Ba3LaAu4 (P4/mmm)

The starting structure is a calculated one from the Alexandria database (agm005993120).

Structure relaxed by r2SCAN in our DFT code. Relaxed separately: PBEsol (our DFT code), the machine-learned potential MACE-MPA-0 and the hybrid HSE06 (our DFT code).

Computing times, on virtual CPUs of a shared AMD EPYC server
Method | k-points | One run
r2SCAN (our DFT code) | 10×10×3 | 72 s on 1 CPU
r2SCAN (VASP) | 10×10×3 | not given
PBEsol (our DFT code) | 10×10×3 | 50 s on 1 CPU
rMS-RPBEl (VASP) | 10×10×3 | not given
r2SCAN+D3(BJ)-ATM (our DFT code) | 10×10×3 | 44 s on 1 CPU
HSE06 (our DFT code) | 10×10×3 | 52 s on 12 CPUs
MACE-MPA-0 | n/a | under 1 s on 1 CPU
One run is the wall time to compute the 8-atom cell from scratch, at fixed geometry with those k-points, plus any analysis of its bands, orbitals and charges, which differs between methods.

HSE06 tends to make a metal's bands too wide and its moments too large, so a GGA is often nearer to measurement. The density of states is a broadened average over interpolated bands, and can be 20% or more from the value at the Fermi level itself. The k-mesh alone can make changes of about 3% in the density of states, so its trend here is hardly resolved.

Property | r2SCAN | PBEsol | MACE-MPA-0 | HSE06
Formation energy (eV/atom) | −0.785 | −0.677 | −0.720 | −0.691
Bulk modulus (GPa) | n/a | 45 | 33 | 37
Density of states within 0.4 eV of E_F (states/eV per atom) | 0.77 | 0.76 | n/a | 0.69
Shear modulus (GPa) | n/a | 18 | 16 | 16

At 0 K, PBEsol finds no imaginary vibration at the zone centre.

The crystal is tetragonal (P4/mmm). Its primitive cell in extended XYZ format, in Å:
8
Lattice="3.921 0 0 0 3.921 0 0 0 15.8607" pbc="T T T"
Ba 0 0 0
Ba 0 0 4.039
Ba 0 0 11.822
La 0 0 7.93
Au 1.961 1.961 1.994
Au 1.961 1.961 13.867
Au 1.961 1.961 6.34
Au 1.961 1.961 9.521